Relaxed structures: Sc4BiSb2

One point defect at a time was put into Sc4BiSb2: Sc vacancy; Sb vacancy; Sc interstitial. The perfect cell has 28 atoms. Its lattice was held, and the atoms relaxed.

A neutral Sc vacancy in Sc4BiSb2 (I-42d), 28-atom cell, relaxed in r2SCAN:
27
Lattice="0 0 8.7065 -8.7703 0 0 0 -8.7703 0" pbc="T T T"
Bi -0.036 -8.755 0.047
Sc -3.061 -0.596 0.475
Sb -3.18 -6.522 1.114
Sb -5.561 -2.282 1.096
Sc -5.859 -5.274 1.646
Sc -2.913 -3.672 1.698
Bi -8.739 -4.375 2.156
Sc -8.089 -1.491 2.639
Sc -0.62 -7.262 2.665
Sb -2.183 -1.106 3.239
Sb -6.555 -7.713 3.299
Sc -3.692 -7.272 3.882
Sc -5.041 -1.521 3.862
Bi -4.38 -4.4 4.35
Sc -7.274 -5.071 4.783
Sc -1.494 -3.709 4.827
Sb -1.115 -6.567 5.442
Sb -7.639 -2.168 5.43
Sc -1.487 -0.653 6.068
Sc -7.23 -8.079 6.186
Bi -4.367 -0.005 6.504
Sc -5.052 -2.867 6.994
Sc -3.761 -5.924 7.054
Sb -6.596 -5.44 7.561
Sb -2.204 -3.247 7.613
Sc -0.658 -5.865 8.218
Sc -8.118 -2.85 8.213

A neutral Sc vacancy in Sc4BiSb2 (I-42d), 28-atom cell, relaxed in PBEsol:
27
Lattice="0 0 8.6187 -8.6621 0 0 0 -8.6621 0" pbc="T T T"
Bi 0 -8.64 0.058
Sc -3.008 -0.591 0.473
Sb -3.14 -6.442 1.103
Sb -5.5 -2.231 1.081
Sc -5.789 -5.197 1.625
Sc -2.879 -3.619 1.682
Bi -8.637 -4.325 2.129
Sc -0.618 -7.173 2.643
Sc -8.001 -1.486 2.626
Sb -6.471 -7.626 3.24
Sb -2.16 -1.091 3.216
Sc -3.648 -7.184 3.846
Sc -4.984 -1.506 3.826
Bi -4.329 -4.348 4.301
Sc -7.183 -5.018 4.724
Sc -1.481 -3.661 4.777
Sb -1.104 -6.487 5.389
Sb -7.542 -2.15 5.38
Sc -1.465 -0.648 6.017
Sc -7.144 -7.978 6.104
Bi -4.318 -0.004 6.448
Sc -4.993 -2.836 6.922
Sc -3.704 -5.844 6.976
Sb -6.514 -5.379 7.482
Sb -2.177 -3.202 7.539
Sc -0.654 -5.795 8.136
Sc -8.019 -2.813 8.138

A neutral Sb vacancy in Sc4BiSb2 (I-42d), 28-atom cell, relaxed in r2SCAN:
27
Lattice="0 0 8.7065 -8.7703 0 0 0 -8.7703 0" pbc="T T T"
Sc -5.835 -8.21 0.528
Sc -2.856 -0.663 0.485
Sb -3.307 -6.574 1.057
Sb -5.525 -2.265 1.063
Sc -5.913 -5.111 1.609
Sc -2.889 -3.732 1.685
Bi -8.748 -4.4 2.156
Sc -0.665 -7.278 2.676
Sc -8.106 -1.501 2.69
Sb -6.578 -7.659 3.265
Sb -2.193 -1.137 3.265
Sc -5.049 -1.501 3.84
Sc -3.72 -7.278 3.854
Bi -4.408 -4.4 4.374
Sc -1.496 -3.732 4.844
Sc -7.242 -5.111 4.921
Sb -1.078 -6.574 5.473
Sb -7.631 -2.265 5.467
Sc -7.321 -8.21 6.002
Sc -1.529 -0.663 6.045
Bi -4.417 -8.681 6.533
Sc -3.732 -5.814 7.017
Sc -5.014 -2.783 6.965
Sb -2.193 -3.224 7.618
Sc -0.653 -5.814 8.219
Sc -8.142 -2.783 8.271
Bi -8.738 -8.681 8.704

A neutral Sb vacancy in Sc4BiSb2 (I-42d), 28-atom cell, relaxed in PBEsol:
27
Lattice="0 0 8.6187 -8.6621 0 0 0 -8.6621 0" pbc="T T T"
Sc -5.768 -8.094 0.507
Sc -2.822 -0.662 0.473
Sb -3.254 -6.496 1.05
Sb -5.45 -2.229 1.058
Sc -5.841 -5.05 1.597
Sc -2.855 -3.681 1.675
Bi -8.641 -4.341 2.143
Sc -0.661 -7.182 2.636
Sc -8 -1.483 2.649
Sb -6.497 -7.561 3.232
Sb -2.166 -1.12 3.232
Sc -3.67 -7.182 3.828
Sc -4.993 -1.483 3.815
Bi -4.353 -4.341 4.321
Sc -1.476 -3.681 4.789
Sc -7.152 -5.05 4.867
Sb -1.078 -6.496 5.414
Sb -7.543 -2.229 5.406
Sc -7.225 -8.094 5.957
Sc -1.509 -0.662 5.991
Bi -4.358 -8.582 6.467
Sc -3.686 -5.749 6.944
Sc -4.964 -2.757 6.893
Sb -2.166 -3.193 7.541
Sc -0.646 -5.749 8.139
Sc -8.029 -2.757 8.189
Bi -8.636 -8.582 8.616

A neutral Sc interstitial in Sc4BiSb2 (I-42d), 28-atom cell, relaxed in r2SCAN:
29
Lattice="0 0 8.7065 -8.7703 0 0 0 -8.7703 0" pbc="T T T"
Sc -5.637 -8.178 0.457
Sc -2.901 -0.692 0.489
Sc -7.687 -6.578 1.088
Sb -3.243 -6.578 1.088
Sb -5.524 -2.193 1.088
Sc -5.637 -4.978 1.719
Sc -2.901 -3.693 1.688
Bi -0.037 -4.256 2.238
Sc -8.102 -1.382 2.64
Sc -0.911 -7.325 2.723
Sb -2.22 -1.163 3.277
Sb -6.548 -7.695 3.364
Sc -3.705 -7.249 3.899
Sc -5.076 -1.518 3.866
Bi -4.361 -4.363 4.392
Sc -7.269 -5.085 4.721
Sc -1.482 -3.731 4.871
Sb -1.111 -6.578 5.442
Sb -7.647 -2.193 5.442
Sc -1.482 -0.654 6.012
Sc -7.269 -8.071 6.162
Bi -4.361 -0.022 6.491
Sc -3.705 -5.907 6.984
Sc -5.076 -2.868 7.017
Sb -6.548 -5.46 7.519
Sb -2.22 -3.222 7.607
Sc -0.911 -5.831 8.16
Sc -8.102 -3.003 8.243
Bi -0.037 -0.13 8.645

A neutral Sc interstitial in Sc4BiSb2 (I-42d), 28-atom cell, relaxed in PBEsol:
29
Lattice="0 0 8.6187 -8.6621 0 0 0 -8.6621 0" pbc="T T T"
Sc -5.582 -8.08 0.44
Sc -2.872 -0.681 0.483
Sc -7.593 -6.497 1.077
Sb -3.207 -6.497 1.077
Sb -5.464 -2.166 1.077
Sc -5.582 -4.913 1.714
Sc -2.872 -3.65 1.671
Bi -0.04 -4.199 2.217
Sc -8 -1.366 2.616
Sc -0.892 -7.232 2.698
Sb -2.194 -1.155 3.241
Sb -6.463 -7.6 3.332
Sc -5.014 -1.508 3.829
Sc -3.65 -7.159 3.859
Bi -4.304 -4.313 4.355
Sc -7.175 -5.017 4.672
Sc -1.466 -3.68 4.823
Sb -1.091 -6.497 5.387
Sb -7.551 -2.166 5.387
Sc -1.466 -0.651 5.951
Sc -7.175 -7.977 6.101
Bi -4.304 -0.019 6.418
Sc -3.65 -5.834 6.914
Sc -5.014 -2.823 6.944
Sb -6.463 -5.393 7.442
Sb -2.194 -3.176 7.532
Sc -0.892 -5.762 8.076
Sc -8 -2.965 8.157
Bi -0.04 -0.132 8.556
